Relaxed structures: YAgSeTe

One point defect at a time was put into YAgSeTe: Te-on-Se antisite; Y vacancy (next to 4 Se and 2 Te). The perfect cell has 32 atoms. Its lattice was held, and the atoms relaxed.

YAgSeTe (Cmm2), relaxed in r2SCAN+D3(BJ)-ATM:
{"group": "Cmm2", "cell": {"a": 9.415, "b": 10.323, "c": 4.394}, "sites": [["Ag", "4c", 0.25, 0.25, 0.0085], ["Se", "4d", 0.1995, 0.5, 0.2388], ["Te", "4e", 0, 0.2065, 0.6732], ["Y", "2a", 0, 0, 0.1667], ["Y", "2b", 0, 0.5, 0.7515]]}

A neutral Te-on-Se antisite in YAgSeTe (Cmm2), 32-atom cell, relaxed in r2SCAN:
32
Lattice="-9.4574 0 0 0 -10.3726 0 -4.7287 5.1863 8.8484" pbc="T T T"
Ag -2.391 -7.77 0.046
Ag -2.391 -2.603 0.046
Y -9.588 0 0.718
Y -4.734 -5.186 0.757
Se -7.572 -5.186 1.05
Se -1.893 -5.186 1.051
Te -6.622 0 1.1
Se -2.89 0 1.051
Te -9.491 -8.237 2.996
Te -4.697 -7.33 3.006
Te -4.697 -3.042 3.006
Te -9.491 -2.136 2.996
Y -9.474 -5.186 3.294
Y -4.596 0 3.437
Ag -7.088 -2.552 4.411
Ag -7.088 2.552 4.411
Ag -11.814 -2.59 4.5
Ag -11.814 2.59 4.5
Y -4.704 -5.186 5.169
Y -9.407 0 5.172
Se -7.55 -5.186 5.392
Se -11.328 -5.186 5.48
Se -6.583 0 5.476
Se -12.24 0 5.577
Te -4.783 -3.039 7.396
Te -9.456 -2.126 7.414
Te -9.456 2.126 7.414
Te -4.783 3.039 7.396
Y -9.358 -5.186 7.628
Y -4.735 0 7.763
Ag -11.862 -2.574 8.83
Ag -11.862 2.574 8.83

A neutral Te-on-Se antisite in YAgSeTe (Cmm2), 32-atom cell, relaxed in PBEsol:
32
Lattice="-9.2364 0 0 0 -10.0424 0 -4.6182 5.0212 8.8577" pbc="T T T"
Ag -2.335 -7.524 0.011
Ag -2.335 -2.519 0.011
Y -9.356 0 0.621
Y -4.63 -5.021 0.676
Se -7.387 -5.021 1.134
Se -1.867 -5.021 1.126
Se -2.81 0 1.138
Te -6.471 0 1.188
Te -9.269 -7.962 2.922
Te -4.586 -7.119 2.938
Te -4.586 -2.924 2.938
Te -9.269 -2.08 2.922
Y -9.267 -5.021 3.423
Y -4.487 0 3.563
Ag -6.924 -2.474 4.392
Ag -6.924 2.474 4.392
Ag -11.533 -2.51 4.477
Ag -11.533 2.51 4.477
Y -4.596 -5.021 5.085
Y -9.192 0 5.087
Se -7.364 -5.021 5.474
Se -11.08 -5.021 5.576
Se -6.448 0 5.558
Se -11.931 0 5.665
Te -4.665 -2.925 7.33
Te -4.665 2.925 7.33
Te -9.241 -2.068 7.352
Te -9.241 2.068 7.352
Y -9.123 -5.021 7.759
Y -4.625 0 7.891
Ag -11.583 -2.493 8.823
Ag -11.583 2.493 8.823

A neutral Te-on-Se antisite in YAgSeTe (Cmm2), 32-atom cell, relaxed in r2SCAN+D3(BJ)-ATM:
32
Lattice="-9.4147 0 0 0 -10.3234 0 -4.7073 5.1617 8.7887" pbc="T T T"
Ag -2.38 -7.734 0.05
Ag -2.38 -2.59 0.05
Y -4.714 -5.162 0.735
Y -9.543 0 0.693
Se -7.534 -5.162 1.06
Se -1.89 -5.162 1.058
Te -6.596 0 1.108
Se -2.872 0 1.062
Te -9.45 -8.192 2.957
Te -4.675 -7.303 2.967
Te -4.675 -3.021 2.967
Te -9.45 -2.132 2.957
Y -9.435 -5.162 3.289
Y -4.575 0 3.432
Ag -7.057 -2.542 4.382
Ag -7.057 2.542 4.382
Ag -11.761 -2.578 4.475
Ag -11.761 2.578 4.475
Y -4.682 -5.162 5.116
Y -9.365 0 5.118
Se -7.511 -5.162 5.368
Se -11.282 -5.162 5.462
Se -6.558 0 5.455
Se -12.177 0 5.557
Te -4.761 -3.019 7.328
Te -9.412 -2.121 7.346
Te -9.412 2.121 7.346
Te -4.761 3.019 7.328
Y -9.312 -5.162 7.595
Y -4.714 0 7.728
Ag -11.807 -2.561 8.77
Ag -11.807 2.561 8.77

A neutral Y vacancy (next to 4 Se and 2 Te) in YAgSeTe (Cmm2), 32-atom cell, relaxed in r2SCAN:
{"group": "Imm2", "cell": {"a": 9.457, "b": 10.373, "c": 17.697}, "sites": [["Ag", "8e", 0.2449, 0.2588, 0.7591], ["Ag", "8e", 0.248, 0.2485, 0.0134], ["Se", "4c", 0.1968, 0.5, 0.0519], ["Se", "4c", 0.1997, 0.5, 0.2998], ["Se", "4c", 0.2034, 0.5, 0.5448], ["Se", "4c", 0.2089, 0.5, 0.8124], ["Te", "4d", 0, 0.2058, 0.4232], ["Te", "4d", 0, 0.2059, 0.1686], ["Te", "4d", 0, 0.207, 0.9163], ["Te", "4d", 0, 0.2182, 0.668], ["Y", "2a", 0, 0, 0.04], ["Y", "2a", 0, 0, 0.2957], ["Y", "2a", 0, 0, 0.552], ["Y", "2a", 0, 0, 0.7824], ["Y", "2b", 0, 0.5, 0.1797], ["Y", "2b", 0, 0.5, 0.4298], ["Y", "2b", 0, 0.5, 0.9251]]}

A neutral Y vacancy (next to 4 Se and 2 Te) in YAgSeTe (Cmm2), 32-atom cell, relaxed in PBEsol:
{"group": "Imm2", "cell": {"a": 9.236, "b": 10.042, "c": 17.715}, "sites": [["Ag", "8e", 0.2474, 0.2597, 0.754], ["Ag", "8e", 0.2479, 0.2463, 0.004], ["Se", "4c", 0.1968, 0.5, 0.0598], ["Se", "4c", 0.2012, 0.5, 0.3093], ["Se", "4c", 0.2016, 0.5, 0.5571], ["Se", "4c", 0.208, 0.5, 0.8179], ["Te", "4d", 0, 0.2043, 0.419], ["Te", "4d", 0, 0.2071, 0.1651], ["Te", "4d", 0, 0.2072, 0.9114], ["Te", "4d", 0, 0.2257, 0.666], ["Y", "2a", 0, 0, 0.0364], ["Y", "2a", 0, 0, 0.2905], ["Y", "2a", 0, 0, 0.5492], ["Y", "2a", 0, 0, 0.7778], ["Y", "2b", 0, 0.5, 0.191], ["Y", "2b", 0, 0.5, 0.4405], ["Y", "2b", 0, 0.5, 0.9364]]}

A neutral Y vacancy (next to 4 Se and 2 Te) in YAgSeTe (Cmm2), 32-atom cell, relaxed in r2SCAN+D3(BJ)-ATM:
{"group": "Imm2", "cell": {"a": 9.415, "b": 10.323, "c": 17.577}, "sites": [["Ag", "8e", 0.2453, 0.2426, 0.7594], ["Ag", "8e", 0.2487, 0.2524, 0.0134], ["Se", "4c", 0.1969, 0, 0.0524], ["Se", "4c", 0.1999, 0, 0.3015], ["Se", "4c", 0.2028, 0, 0.5492], ["Se", "4c", 0.208, 0, 0.8111], ["Te", "4d", 0, 0.2802, 0.6668], ["Te", "4d", 0, 0.293, 0.9149], ["Te", "4d", 0, 0.2933, 0.1674], ["Te", "4d", 0, 0.2935, 0.4214], ["Y", "2a", 0, 0, 0.1808], ["Y", "2a", 0, 0, 0.4332], ["Y", "2a", 0, 0, 0.9254], ["Y", "2b", 0, 0.5, 0.0389], ["Y", "2b", 0, 0.5, 0.2942], ["Y", "2b", 0, 0.5, 0.5506], ["Y", "2b", 0, 0.5, 0.7813]]}
